Relaxed structures from a DFT study of Sb on Ga's site in GaN (P63mc)

They can include metastable forms and reference structures, such as a clean host or a free molecule. Learned potentials proposed many of the starting structures, and made any amorphous part.

A periodic cell (Ga35N36Sb, charge +1, net moment 1 μB), relaxed in HSE06:
72
Lattice="9.5516 0 0 4.7758 8.2719 0 0 0 10.3689" pbc="T T T"
Ga 3.233 1.849 0.005
Ga 6.331 1.847 0.003
Sb 9.553 1.83 0.015
Ga 7.94 4.626 0.007
Ga 11.178 4.628 0.006
Ga 6.387 7.317 0.006
Ga 12.726 7.315 0.003
Ga 9.558 7.355 0.001
N 4.78 4.595 1.946
N 9.555 7.352 1.949
N 3.185 1.836 1.951
N 6.375 1.836 1.95
N 7.967 4.594 1.953
N 11.145 4.594 1.952
N 6.372 7.356 1.953
N 12.74 7.357 1.95
N 9.561 1.843 2.13
Ga 4.78 0.915 2.593
Ga 7.926 0.897 2.648
Ga 3.191 3.678 2.595
Ga 6.368 3.678 2.594
Ga 4.779 6.43 2.594
Ga 7.967 6.435 2.595
Ga 11.145 6.436 2.594
Ga 1.638 0.895 2.651
Ga 9.556 3.727 2.653
N 4.784 0.919 4.538
N 3.195 3.681 4.54
N 6.374 3.682 4.54
N 4.785 6.434 4.539
N 7.971 6.438 4.54
N 11.15 6.438 4.539
N 1.613 0.914 4.581
N 7.956 0.915 4.579
N 9.56 3.696 4.583
Ga 3.207 1.849 5.183
Ga 6.36 1.85 5.181
Ga 9.56 1.842 5.171
Ga 4.784 4.599 5.182
Ga 7.953 4.608 5.185
Ga 11.166 4.608 5.184
Ga 6.377 7.339 5.183
Ga 12.743 7.339 5.181
Ga 9.56 7.356 5.183
N 3.198 1.845 7.129
N 6.356 1.846 7.126
N 9.553 1.836 7.144
N 4.779 4.594 7.138
N 7.95 4.6 7.132
N 11.159 4.599 7.131
N 6.37 7.336 7.13
N 12.739 7.334 7.126
N 9.554 7.351 7.137
Ga 1.618 0.905 7.698
Ga 7.936 0.903 7.695
Ga 9.555 3.7 7.701
Ga 4.778 0.915 7.77
Ga 3.191 3.677 7.772
Ga 6.366 3.677 7.771
Ga 4.778 6.428 7.771
Ga 7.965 6.433 7.771
Ga 11.144 6.433 7.771
N 1.685 0.875 9.668
N 4.781 0.915 9.724
N 7.872 0.868 9.66
N 3.19 3.678 9.731
N 6.378 3.676 9.73
N 9.561 3.766 9.673
N 4.782 6.439 9.73
N 7.969 6.436 9.727
N 11.144 6.435 9.725
Ga 4.784 4.599 10.366

A periodic cell (Ga35N36Sb), relaxed in HSE06:
72
Lattice="9.5516 0 0 4.7758 8.2719 0 0 0 10.3689" pbc="T T T"
Ga 4.784 4.598 0.011
Ga 9.559 7.354 0.012
Sb 9.565 1.832 0.085
N 3.175 1.83 1.942
N 6.381 1.831 1.942
N 7.974 4.59 1.948
N 11.135 4.589 1.943
N 6.371 7.366 1.947
N 12.738 7.366 1.942
N 4.779 4.595 1.956
N 9.555 7.352 1.958
Ga 4.779 0.921 2.59
Ga 3.18 3.672 2.59
Ga 6.377 3.672 2.591
Ga 4.779 6.442 2.591
Ga 7.96 6.432 2.591
Ga 11.149 6.432 2.59
Ga 1.633 0.896 2.707
Ga 7.923 0.897 2.704
Ga 9.554 3.725 2.708
N 9.553 1.84 2.756
N 4.782 0.92 4.535
N 3.193 3.68 4.54
N 6.375 3.678 4.541
N 4.782 6.436 4.54
N 7.966 6.436 4.536
N 11.15 6.437 4.536
N 7.873 0.868 4.648
N 1.694 0.87 4.651
N 9.561 3.789 4.651
Ga 9.558 1.842 4.965
Ga 3.225 1.849 5.206
Ga 6.341 1.847 5.206
Ga 4.784 4.599 5.178
Ga 7.945 4.622 5.206
Ga 11.174 4.624 5.207
Ga 6.384 7.324 5.204
Ga 12.732 7.324 5.205
Ga 9.558 7.355 5.176
N 9.554 1.835 7.051
N 3.213 1.855 7.147
N 6.343 1.853 7.147
N 4.779 4.594 7.139
N 7.936 4.607 7.147
N 11.173 4.607 7.149
N 6.369 7.319 7.143
N 12.74 7.319 7.145
N 9.554 7.351 7.138
Ga 1.596 0.916 7.645
Ga 7.961 0.917 7.647
Ga 9.554 3.673 7.649
Ga 4.778 0.914 7.785
Ga 3.195 3.68 7.784
Ga 6.363 3.679 7.782
Ga 4.779 6.424 7.782
Ga 7.965 6.433 7.784
Ga 11.143 6.434 7.784
N 1.655 0.89 9.6
N 7.92 0.895 9.604
N 9.559 3.729 9.61
N 4.785 0.914 9.738
N 3.19 3.678 9.742
N 6.377 3.678 9.74
N 4.784 6.438 9.74
N 7.972 6.436 9.739
N 11.146 6.439 9.737
Ga 3.206 1.835 10.359
Ga 6.364 1.836 10.359
Ga 7.966 4.609 10.364
Ga 11.153 4.611 10.361
Ga 6.386 7.346 10.362
Ga 12.733 7.348 10.359

A periodic cell (Ga35N36Sb, charge +2), relaxed in DD-RSH-CAM:
72
Lattice="9.5516 0 0 4.7758 8.2719 0 0 0 10.3689" pbc="T T T"
Ga 3.248 1.861 0.015
Ga 6.32 1.863 0.015
Ga 4.782 4.597 0.001
Ga 7.92 4.636 0.015
Ga 11.197 4.637 0.015
Ga 6.384 7.295 0.015
Ga 12.736 7.297 0.015
Ga 9.56 7.356 0.007
N 4.778 4.593 1.949
N 3.184 1.837 1.951
N 6.373 1.838 1.951
N 9.555 1.837 1.969
N 7.962 4.592 1.951
N 11.146 4.592 1.952
N 6.368 7.351 1.951
N 9.554 7.351 1.951
N 12.741 7.352 1.951
Ga 1.646 0.887 2.632
Ga 4.779 0.911 2.603
Ga 7.912 0.889 2.633
Ga 3.192 3.678 2.604
Ga 6.364 3.679 2.605
Ga 9.554 3.735 2.633
Ga 4.779 6.424 2.604
Ga 7.969 6.436 2.603
Ga 11.141 6.436 2.603
N 4.784 0.922 4.545
N 3.193 3.68 4.547
N 6.373 3.68 4.548
N 4.784 6.434 4.547
N 7.969 6.437 4.545
N 11.151 6.437 4.545
N 1.6 0.921 4.559
N 7.968 0.922 4.559
N 9.559 3.68 4.559
Ga 3.202 1.847 5.18
Ga 6.365 1.848 5.18
Ga 9.559 1.841 5.177
Ga 4.782 4.598 5.186
Ga 7.955 4.604 5.18
Ga 11.163 4.604 5.18
Ga 6.374 7.342 5.179
Ga 12.744 7.342 5.18
Ga 9.56 7.356 5.181
N 3.191 1.839 7.138
N 6.366 1.84 7.138
N 4.778 4.593 7.142
N 7.957 4.598 7.137
N 11.151 4.597 7.138
N 6.37 7.344 7.137
N 12.739 7.346 7.138
N 9.555 7.351 7.135
N 9.555 1.837 7.157
Ga 1.614 0.905 7.695
Ga 7.945 0.907 7.697
Ga 9.554 3.698 7.695
Ga 4.78 0.913 7.761
Ga 3.19 3.677 7.766
Ga 6.367 3.678 7.767
Ga 4.779 6.427 7.766
Ga 7.968 6.436 7.76
Ga 11.143 6.436 7.761
N 1.621 0.906 9.715
N 4.785 0.914 9.723
N 7.949 0.911 9.717
N 3.187 3.676 9.729
N 6.379 3.678 9.729
N 9.557 3.706 9.716
N 4.784 6.439 9.729
N 7.974 6.441 9.722
N 11.146 6.442 9.723
Sb 9.562 1.841 10.353

A periodic cell (Ga35N36Sb, charge +1, net moment 1 μB), relaxed in DD-RSH-CAM:
72
Lattice="9.5516 0 0 4.7758 8.2719 0 0 0 10.3689" pbc="T T T"
Ga 3.232 1.849 0.004
Ga 6.332 1.846 0.002
Sb 9.553 1.829 0.016
Ga 7.941 4.625 0.006
Ga 11.177 4.627 0.006
Ga 6.387 7.319 0.005
Ga 12.727 7.317 0.002
Ga 9.558 7.354 0
N 4.78 4.595 1.946
N 3.185 1.836 1.952
N 6.376 1.836 1.95
N 7.967 4.593 1.954
N 11.145 4.594 1.952
N 6.372 7.356 1.953
N 9.555 7.352 1.95
N 12.74 7.357 1.951
N 9.561 1.843 2.124
Ga 4.78 0.915 2.593
Ga 7.926 0.898 2.647
Ga 3.191 3.678 2.594
Ga 6.369 3.678 2.594
Ga 4.779 6.43 2.593
Ga 7.967 6.435 2.594
Ga 11.145 6.436 2.593
Ga 1.638 0.896 2.65
Ga 9.556 3.726 2.652
N 4.784 0.919 4.538
N 3.195 3.682 4.541
N 6.375 3.682 4.54
N 4.785 6.434 4.539
N 7.971 6.439 4.54
N 11.15 6.438 4.539
N 1.614 0.914 4.581
N 7.956 0.915 4.579
N 9.56 3.696 4.584
Ga 3.207 1.849 5.183
Ga 6.361 1.85 5.18
Ga 9.56 1.842 5.17
Ga 4.784 4.599 5.182
Ga 7.953 4.608 5.184
Ga 11.166 4.608 5.184
Ga 6.377 7.339 5.183
Ga 12.743 7.339 5.18
Ga 9.56 7.356 5.183
N 3.198 1.845 7.13
N 6.356 1.845 7.127
N 9.553 1.835 7.143
N 4.778 4.594 7.138
N 7.95 4.599 7.133
N 11.159 4.599 7.132
N 6.37 7.337 7.13
N 12.739 7.335 7.127
N 9.554 7.351 7.138
Ga 1.618 0.905 7.698
Ga 7.937 0.903 7.694
Ga 9.555 3.699 7.701
Ga 4.778 0.916 7.77
Ga 3.191 3.677 7.771
Ga 6.366 3.677 7.77
Ga 4.778 6.428 7.77
Ga 7.965 6.433 7.771
Ga 11.144 6.433 7.77
N 1.677 0.88 9.67
N 4.781 0.915 9.725
N 7.88 0.873 9.662
N 3.19 3.678 9.732
N 6.378 3.676 9.731
N 9.561 3.756 9.676
N 4.782 6.44 9.731
N 7.969 6.436 9.728
N 11.145 6.435 9.726
Ga 4.784 4.599 10.365

A periodic cell (Ga35N36Sb), relaxed in DD-RSH-CAM:
72
Lattice="9.5516 0 0 4.7758 8.2719 0 0 0 10.3689" pbc="T T T"
Ga 4.784 4.598 0.011
Ga 9.559 7.354 0.012
Sb 9.565 1.831 0.064
N 3.174 1.829 1.943
N 6.382 1.83 1.942
N 7.974 4.59 1.948
N 11.134 4.589 1.944
N 6.372 7.367 1.948
N 12.738 7.367 1.943
N 4.779 4.595 1.957
N 9.554 7.352 1.958
Ga 4.779 0.921 2.59
Ga 3.18 3.672 2.59
Ga 6.378 3.672 2.591
Ga 4.779 6.442 2.591
Ga 7.96 6.432 2.592
Ga 11.149 6.432 2.59
Ga 1.633 0.897 2.71
Ga 7.924 0.897 2.707
Ga 9.554 3.724 2.711
N 9.553 1.84 2.755
N 4.782 0.921 4.536
N 3.193 3.68 4.541
N 6.375 3.678 4.542
N 4.782 6.436 4.541
N 7.966 6.436 4.537
N 11.15 6.437 4.537
N 1.694 0.87 4.653
N 7.873 0.869 4.65
N 9.561 3.789 4.654
Ga 9.558 1.842 4.959
Ga 3.224 1.849 5.207
Ga 6.341 1.847 5.206
Ga 4.784 4.599 5.178
Ga 7.945 4.622 5.206
Ga 11.173 4.624 5.208
Ga 6.384 7.324 5.205
Ga 12.731 7.324 5.205
Ga 9.558 7.355 5.176
N 9.553 1.834 7.047
N 3.213 1.855 7.148
N 6.343 1.853 7.148
N 4.779 4.594 7.139
N 7.936 4.607 7.148
N 11.173 4.607 7.15
N 6.369 7.318 7.144
N 12.74 7.319 7.146
N 9.554 7.351 7.139
Ga 1.596 0.916 7.642
Ga 7.961 0.917 7.644
Ga 9.554 3.672 7.646
Ga 4.778 0.914 7.785
Ga 3.195 3.68 7.784
Ga 6.363 3.679 7.782
Ga 4.779 6.424 7.782
Ga 7.965 6.433 7.784
Ga 11.143 6.434 7.784
N 1.652 0.892 9.6
N 7.923 0.897 9.604
N 9.559 3.726 9.61
N 4.786 0.914 9.739
N 3.19 3.678 9.743
N 6.378 3.678 9.741
N 4.785 6.439 9.741
N 7.973 6.437 9.74
N 11.146 6.439 9.738
Ga 3.205 1.835 10.359
Ga 6.364 1.836 10.358
Ga 7.966 4.608 10.363
Ga 11.153 4.611 10.36
Ga 6.386 7.347 10.362
Ga 12.733 7.348 10.358
